Relaxed structures: Rb2Cd5As4

In Rb2Cd5As4, one Cd atom in 20 (site 3 of 3) was replaced by Ag or In. All runs used one cell of 44 atoms, in which the atoms and the lattice relaxed.

Rb2Cd5As4 (Cmcm), relaxed in r2SCAN (our DFT code):
{"group": "Cmcm", "cell": {"a": 12.5, "b": 7.641, "c": 12.569}, "sites": [["As", "8f", 0, 0.2772, 0.1002], ["As", "8g", 0.1557, 0.2463, 0.75], ["Cd", "4c", 0, 0.0091, 0.25], ["Cd", "8f", 0, 0.348, 0.6056], ["Cd", "8g", 0.1478, 0.3821, 0.25], ["Rb", "8e", 0.2074, 0, 0]]}

Rb2Cd5As4 (Cmcm), relaxed in PBEsol (our DFT code):
{"group": "Cmcm", "cell": {"a": 12.393, "b": 7.585, "c": 12.446}, "sites": [["As", "8f", 0, 0.2771, 0.1008], ["As", "8g", 0.1559, 0.245, 0.75], ["Cd", "4c", 0, 0.0089, 0.25], ["Cd", "8f", 0, 0.3484, 0.6057], ["Cd", "8g", 0.1474, 0.3854, 0.25], ["Rb", "8e", 0.2057, 0, 0]]}

Rb2Cd5As4 (Cmcm), relaxed in vdW-DF2 (VASP):
{"group": "Cmcm", "cell": {"a": 13.018, "b": 8.123, "c": 13.113}, "sites": [["As", "8f", 0, 0.2813, 0.104], ["As", "8g", 0.1531, 0.2481, 0.75], ["Cd", "4c", 0, 0.0099, 0.25], ["Cd", "8f", 0, 0.3422, 0.6014], ["Cd", "8g", 0.152, 0.3835, 0.25], ["Rb", "8e", 0.2019, 0, 0]]}

Rb2Cd5As4 (Cmcm), relaxed in r2SCAN+D3(BJ) (our DFT code):
{"group": "Cmcm", "cell": {"a": 12.417, "b": 7.568, "c": 12.48}, "sites": [["As", "8f", 0, 0.2737, 0.0994], ["As", "8g", 0.1567, 0.2481, 0.75], ["Cd", "4c", 0, 0.0066, 0.25], ["Cd", "8f", 0, 0.3491, 0.6057], ["Cd", "8g", 0.1472, 0.3808, 0.25], ["Rb", "8e", 0.2091, 0, 0]]}

Rb2Cd5As4 (Cmcm), relaxed in HSE06 (our DFT code):
{"group": "Cmcm", "cell": {"a": 12.528, "b": 7.672, "c": 12.594}, "sites": [["As", "8f", 0, 0.2793, 0.1009], ["As", "8g", 0.155, 0.2441, 0.75], ["Cd", "4c", 0, 0.0108, 0.25], ["Cd", "8f", 0, 0.3479, 0.6055], ["Cd", "8g", 0.1481, 0.384, 0.25], ["Rb", "8e", 0.2049, 0, 0]]}

Ag substituting for Cd (site 3 of 3) in Rb2Cd5As4 (Cmcm), 1 in 20, relaxed in r2SCAN (our DFT code):
44
Lattice="0.0128 7.6118 0 -12.477 -0.0207 0 6.2449 3.8163 12.557" pbc="T T T"
Rb -8.826 3.779 0.015
Rb -3.649 3.836 0.02
Rb -9.848 7.578 0.008
Rb -2.62 7.618 0.07
As -6.256 5.909 1.242
As 0.041 2.095 1.268
Cd -6.152 1.088 1.363
Cd -0.04 4.977 1.351
As -8.114 1.933 3.139
As -4.235 1.959 3.139
Cd -10.584 2.877 3.139
Cd -1.795 2.944 3.139
Cd -6.11 3.916 3.139
As -10.525 5.7 3.139
As -2.007 5.755 3.139
Cd -8.075 6.705 3.139
Ag -4.426 6.765 3.139
Cd -0.014 7.656 3.139
Cd -0.04 4.977 4.927
Cd -6.139 8.7 4.915
As 0.041 2.095 5.011
As -6.256 5.909 5.037
Rb -2.62 7.618 6.209
Rb -8.826 3.779 6.264
Rb -3.649 3.836 6.259
Rb 2.629 7.599 6.271
As 0.006 5.5 7.524
As -6.228 9.296 7.515
Cd 0.007 2.648 7.589
Cd -6.277 6.431 7.611
Cd -6.244 3.716 9.419
Cd -1.835 4.706 9.414
Cd 1.835 4.697 9.44
As -4.298 5.665 9.416
Cd 0.001 7.532 9.417
Cd -4.397 8.492 9.396
Cd 4.41 8.523 9.421
As -1.943 9.479 9.38
As 1.947 9.481 9.419
As 4.289 5.684 9.455
Cd -6.225 6.443 11.247
Cd -0.032 10.247 11.225
As 0.004 5.5 11.32
As -6.226 9.296 11.311

Ag substituting for Cd (site 3 of 3) in Rb2Cd5As4 (Cmcm), 1 in 20, relaxed in PBEsol (our DFT code):
44
Lattice="0.0176 7.5552 0 -12.3776 -0.0285 0 6.1976 3.7919 12.4108" pbc="T T T"
Rb -8.724 3.75 0.022
Rb -3.632 3.804 0.019
Rb -9.79 7.517 0.011
Rb -2.576 7.568 0.066
Cd -6.101 1.072 1.349
As 0.044 2.081 1.264
Cd -0.049 4.939 1.344
As -6.182 5.853 1.251
As -8.054 1.912 3.103
As -4.179 1.93 3.103
Cd -10.5 2.877 3.103
Cd -1.774 2.955 3.103
Cd -6.063 3.85 3.103
As -10.441 5.662 3.103
As -2.023 5.733 3.103
Cd -8.004 6.66 3.103
Ag -4.407 6.754 3.103
Cd -0.027 7.592 3.103
As 0.044 2.081 4.942
Cd -0.049 4.939 4.862
Cd -6.084 8.628 4.856
As -6.182 5.853 4.954
Rb -2.576 7.568 6.14
Rb -8.724 3.75 6.183
Rb -3.632 3.804 6.187
Rb 2.587 7.545 6.194
As 0.005 5.462 7.444
As -6.166 9.223 7.436
Cd 0.007 2.636 7.505
Cd -6.216 6.386 7.516
Cd -6.192 3.689 9.309
Cd -1.811 4.646 9.311
Cd 1.823 4.636 9.321
As -4.257 5.608 9.306
As 4.256 5.637 9.336
Cd 0.006 7.481 9.307
Cd -4.357 8.399 9.295
Cd 4.386 8.437 9.305
As -1.924 9.4 9.28
As 1.941 9.4 9.311
Cd -6.173 6.4 11.111
Cd -0.018 10.178 11.1
As 0.014 5.459 11.181
As -6.175 9.226 11.172

Ag substituting for Cd (site 3 of 3) in Rb2Cd5As4 (Cmcm), 1 in 20, relaxed in vdW-DF2 (VASP):
44
Lattice="0.0178 8.1338 0 -12.936 -0.0295 0 6.4769 4.0817 13.1208" pbc="T T T"
Rb -9.076 4.024 0.025
Rb -3.859 4.092 0.011
Rb -2.639 8.145 0.085
Cd -0.037 5.373 1.342
Cd -6.363 1.186 1.363
As 0.046 2.282 1.376
As -6.478 6.374 1.354
As -8.368 2.063 3.28
As -4.441 2.118 3.28
Cd -10.917 3.103 3.28
Cd -1.91 3.19 3.28
Cd -6.329 4.205 3.28
As -10.954 6.079 3.28
As -2.005 6.158 3.28
Cd -8.435 7.233 3.28
Ag -4.491 7.192 3.28
Cd 0.016 8.227 3.28
As 0.046 2.282 5.185
Cd -0.037 5.373 5.218
As -6.478 6.374 5.207
Cd -6.345 9.32 5.198
Rb -9.076 4.024 6.535
Rb -3.859 4.092 6.55
Rb -2.639 8.145 6.475
Rb 2.652 8.119 6.568
Cd 0.028 2.779 7.873
As 0.021 5.833 7.918
Cd -6.549 6.805 7.897
As -6.461 9.894 7.906
Cd -6.481 3.942 9.837
Cd -1.954 5.001 9.826
As -4.498 6.053 9.821
Cd -0.005 8.024 9.844
Cd -4.503 9.022 9.794
As -1.978 10.133 9.778
Cd 1.957 4.97 9.887
As 4.481 6.081 9.903
Cd 4.523 9.083 9.855
As 1.978 10.134 9.86
As -0.002 5.842 11.775
Cd -6.431 6.832 11.808
As -6.438 9.885 11.763
Cd -0.073 10.886 11.784
Rb -3.807 12.171 13.113

Ag substituting for Cd (site 3 of 3) in Rb2Cd5As4 (Cmcm), 1 in 20, relaxed in HSE06 (our DFT code):
44
Lattice="0.0095 7.656 0 -12.4928 -0.0153 0 6.2511 3.8356 12.5872" pbc="T T T"
Rb -8.802 3.803 0.015
Rb -3.69 3.859 0.021
Rb -9.893 7.625 0.005
Rb -2.599 7.662 0.073
As 0.036 2.124 1.281
Cd -0.034 5.003 1.348
As -6.266 5.97 1.253
Cd -6.166 1.104 1.359
As -8.119 1.974 3.147
As -4.269 1.999 3.147
Cd -10.599 2.926 3.147
Cd -1.811 2.976 3.147
Cd -6.128 3.968 3.147
As -10.547 5.761 3.147
As -1.982 5.797 3.147
Cd -8.086 6.783 3.147
Ag -4.416 6.82 3.147
Cd -0.009 7.721 3.147
Cd -0.034 5.003 4.946
Cd -6.156 8.76 4.935
As 0.036 2.124 5.013
As -6.266 5.97 5.041
Rb -2.599 7.662 6.221
Rb -8.802 3.803 6.279
Rb -3.69 3.859 6.273
Rb 2.6 7.64 6.289
As -6.241 9.334 7.55
Cd 0.006 2.658 7.606
As 0.003 5.511 7.553
Cd -6.287 6.468 7.628
Cd -6.254 3.724 9.442
Cd -1.847 4.712 9.434
As -4.316 5.681 9.439
Cd -0.003 7.559 9.439
Cd -4.401 8.522 9.421
Cd 4.405 8.547 9.447
As -1.941 9.515 9.403
As 1.935 9.516 9.442
Cd 1.84 4.702 9.46
As 4.301 5.695 9.477
As 0.001 5.513 11.331
Cd -6.236 6.478 11.275
As -6.239 9.332 11.328
Cd -0.036 10.304 11.252

In substituting for Cd (site 3 of 3) in Rb2Cd5As4 (Cmcm), 1 in 20, relaxed in r2SCAN (our DFT code):
44
Lattice="-0.0211 7.6896 0 -12.5284 0.0342 0 6.2536 3.8277 12.5709" pbc="T T T"
Cd -6.334 1.236 1.301
As -0.033 2.101 1.259
Cd 0.007 4.965 1.311
As -6.252 6.001 1.281
As -8.269 1.925 3.143
As -4.351 1.88 3.143
Cd -1.878 2.869 3.143
Cd -10.718 2.952 3.143
Cd -6.34 3.902 3.143
As -1.964 5.718 3.143
As -10.602 5.786 3.143
Cd -8.142 6.8 3.143
In -4.417 6.799 3.143
Cd -0.016 7.719 3.143
As -0.033 2.101 5.027
Cd 0.007 4.965 4.974
As -6.252 6.001 5.004
Cd -6.355 8.926 4.985
Rb -3.662 3.838 6.302
Rb -8.865 3.876 6.299
Rb -2.592 7.681 6.344
Rb 2.545 7.69 6.294
As -0.016 5.568 7.549
Cd -0.011 2.691 7.617
Cd -6.228 6.583 7.608
As -6.276 9.445 7.56
Cd -6.265 3.824 9.427
Cd -1.862 4.773 9.435
Cd 1.852 4.78 9.402
As -4.314 5.786 9.436
As 4.316 5.761 9.389
Cd -0.012 7.651 9.429
Cd 4.392 8.601 9.421
As 1.939 9.614 9.42
Cd -4.422 8.642 9.454
As -1.959 9.623 9.468
Cd -6.286 6.553 11.24
Cd 0.026 10.41 11.248
As -0.001 5.583 11.297
As -6.29 9.43 11.307
Rb 3.682 3.819 12.513
Rb -3.709 3.862 12.563
Rb -2.611 7.703 12.557
Rb 2.591 7.665 12.555

In substituting for Cd (site 3 of 3) in Rb2Cd5As4 (Cmcm), 1 in 20, relaxed in PBEsol (our DFT code):
44
Lattice="-0.0216 7.6225 0 -12.4432 0.035 0 6.2108 3.7938 12.4364" pbc="T T T"
Cd -6.294 1.225 1.29
As -0.035 2.081 1.254
Cd 0.014 4.92 1.297
As -6.216 5.948 1.274
As -8.223 1.924 3.109
As -4.326 1.895 3.109
Cd -1.865 2.87 3.109
Cd -10.653 2.952 3.109
Cd -6.306 3.868 3.109
As -1.939 5.682 3.109
As -10.521 5.751 3.109
Cd -8.078 6.768 3.109
In -4.384 6.758 3.109
Cd -0.013 7.651 3.109
Cd 0.014 4.92 4.921
As -6.216 5.948 4.945
Cd -6.315 8.847 4.929
As -0.035 2.081 4.964
Rb -8.786 3.84 6.238
Rb -3.661 3.8 6.239
Rb 2.506 7.622 6.228
Rb -2.55 7.609 6.281
Cd -0.012 2.671 7.538
As -0.015 5.521 7.48
Cd -6.187 6.526 7.53
As -6.236 9.362 7.489
Cd -6.221 3.796 9.327
Cd -1.847 4.707 9.333
Cd 1.836 4.712 9.305
As -4.28 5.725 9.336
As 4.282 5.697 9.289
Cd -0.01 7.59 9.327
Cd -4.396 8.541 9.35
Cd 4.364 8.5 9.321
As 1.93 9.519 9.318
As -1.95 9.526 9.366
Cd -6.245 6.499 11.116
Cd 0.024 10.319 11.124
As -0.004 5.534 11.165
As -6.247 9.349 11.174
Rb -3.704 3.829 12.426
Rb -2.576 7.634 12.416
Rb 2.55 7.594 12.415
Rb 3.661 11.403 12.373

In substituting for Cd (site 3 of 3) in Rb2Cd5As4 (Cmcm), 1 in 20, relaxed in vdW-DF2 (VASP):
44
Lattice="-0.0231 8.1501 0 -13.0715 0.0382 0 6.5242 4.056 13.111" pbc="T T T"
Cd -6.612 1.389 1.307
Cd 0.008 5.31 1.317
As -0.045 2.262 1.358
As -6.526 6.376 1.38
As -8.6 2.046 3.278
As -4.578 1.983 3.278
Cd -2.024 3.047 3.278
Cd -11.139 3.136 3.278
Cd -6.644 4.162 3.278
As -11.099 6.138 3.278
As -2.029 6.066 3.278
Cd -8.546 7.216 3.278
In -4.575 7.225 3.278
Cd -0.037 8.192 3.278
As -0.045 2.262 5.198
Cd 0.008 5.31 5.238
As -6.526 6.376 5.175
Cd -6.635 9.539 5.249
Rb -9.18 4.11 6.584
Rb -3.884 4.062 6.576
Rb -2.633 8.135 6.637
Rb 2.578 8.151 6.562
Cd -0.031 2.805 7.899
As -0.027 5.869 7.924
Cd -6.456 6.933 7.882
As -6.537 9.964 7.93
Cd -6.525 4.044 9.826
Cd 1.994 5.068 9.781
As 4.544 6.1 9.77
Cd -0.001 8.1 9.841
Cd 4.529 9.098 9.811
As 1.996 10.188 9.807
Cd -1.995 5.042 9.855
As -4.529 6.132 9.86
Cd -4.553 9.162 9.886
As -2.004 10.195 9.896
As 0.01 5.87 11.737
As -6.575 9.963 11.743
Cd -6.579 6.899 11.768
Cd 0.068 10.989 11.785
Rb 3.915 4.041 13.03
Rb -3.946 4.095 13.105
Rb 2.641 8.118 13.09
Rb -2.655 8.166 13.082

In substituting for Cd (site 3 of 3) in Rb2Cd5As4 (Cmcm), 1 in 20, relaxed in r2SCAN+D3(BJ) (our DFT code):
44
Lattice="-0.0207 7.6197 0 -12.447 0.0336 0 6.2131 3.7931 12.4777" pbc="T T T"
As -0.034 2.052 1.24
Cd -6.294 1.215 1.291
Cd 0.01 4.909 1.302
As -6.208 5.916 1.262
As -4.312 1.848 3.119
As -8.23 1.889 3.119
Cd -1.86 2.834 3.119
Cd -10.657 2.911 3.119
Cd -6.301 3.841 3.119
As -1.959 5.65 3.119
As -10.517 5.716 3.119
Cd -8.079 6.724 3.119
In -4.391 6.719 3.119
Cd -0.013 7.627 3.119
Cd 0.01 4.909 4.937
Cd -6.314 8.835 4.948
As -0.034 2.052 4.999
As -6.208 5.916 4.976
Rb 2.551 7.62 6.246
Rb -8.826 3.84 6.251
Rb -3.617 3.803 6.257
Rb -2.6 7.613 6.295
As -0.018 5.547 7.483
As -6.234 9.389 7.496
Cd -0.013 2.677 7.561
Cd -6.188 6.534 7.551
Cd 1.833 4.748 9.33
As 4.275 5.725 9.317
As 1.939 9.545 9.35
Cd -6.224 3.812 9.36
Cd -1.843 4.743 9.366
As -4.275 5.752 9.367
Cd -0.011 7.605 9.357
Cd 4.37 8.536 9.35
Cd -4.401 8.575 9.386
As -1.959 9.552 9.4
As 0 5.562 11.221
Cd -6.247 6.504 11.156
As -6.252 9.373 11.233
Cd 0.025 10.327 11.166
Rb 3.634 3.787 12.421
Rb -3.662 3.827 12.47
Rb -2.613 7.633 12.466
Rb 2.596 7.596 12.46

In substituting for Cd (site 3 of 3) in Rb2Cd5As4 (Cmcm), 1 in 20, relaxed in HSE06 (our DFT code):
44
Lattice="-0.0248 7.7198 0 -12.5573 0.0404 0 6.2662 3.8397 12.6029" pbc="T T T"
Cd -6.344 1.242 1.302
As -0.032 2.114 1.27
Cd 0.005 4.98 1.314
As -6.267 6.05 1.291
As -4.364 1.906 3.151
As -8.274 1.96 3.151
Cd -1.881 2.896 3.151
Cd -10.74 2.97 3.151
Cd -6.348 3.938 3.151
As -10.636 5.825 3.151
As -1.97 5.761 3.151
In -4.429 6.845 3.151
Cd -8.168 6.854 3.151
Cd -0.025 7.751 3.151
As -0.032 2.114 5.031
Cd 0.005 4.98 4.988
As -6.267 6.05 5.011
Cd -6.369 8.962 4.999
Rb -8.859 3.895 6.318
Rb -3.704 3.856 6.315
Rb 2.518 7.717 6.309
Rb -2.575 7.708 6.359
Cd -0.015 2.701 7.633
As -0.02 5.574 7.576
Cd -6.248 6.613 7.629
As -6.298 9.472 7.587
Cd -6.279 3.832 9.446
Cd 1.856 4.787 9.427
As 4.33 5.764 9.416
Cd 4.393 8.622 9.447
As 1.93 9.637 9.443
Cd -1.873 4.783 9.457
As -4.337 5.797 9.462
Cd -0.013 7.672 9.458
Cd -4.435 8.667 9.478
As -1.961 9.644 9.488
As -0.007 5.592 11.317
Cd -6.306 6.582 11.271
As -6.311 9.454 11.328
Cd 0.018 10.452 11.275
Rb 3.692 11.548 12.546
Rb -3.748 3.877 12.595
Rb -2.593 7.735 12.587
Rb 2.562 7.696 12.589
